Relaxed structures: Ti2PBr

Superlattices of Ti2PBr and Ti2PI were built with (0001) interfaces. Each has n planes of Br and then n of I, and n was varied. Each stands free: its atoms and lattice relaxed, so the two kinds of layer share one in-plane lattice. The two pure crystals are given unstrained, in the same structure.

Ti4P2IBr (P-6m2), 2 + 2 superlattice, relaxed in PBE (VASP):
{"group": "P-6m2", "cell": {"a": 3.443, "c": 27.999}, "sites": [["Br", "2g", 0, 0, 0.3778], ["I", "2g", 0, 0, 0.1278], ["P", "1a", 0, 0, 0], ["P", "1b", 0, 0, 0.5], ["P", "2g", 0, 0, 0.2556], ["Ti", "2i", "2/3", "1/3", 0.0537], ["Ti", "2i", "2/3", "1/3", 0.2015], ["Ti", "2i", "2/3", "1/3", 0.309], ["Ti", "2i", "2/3", "1/3", 0.4462]]}
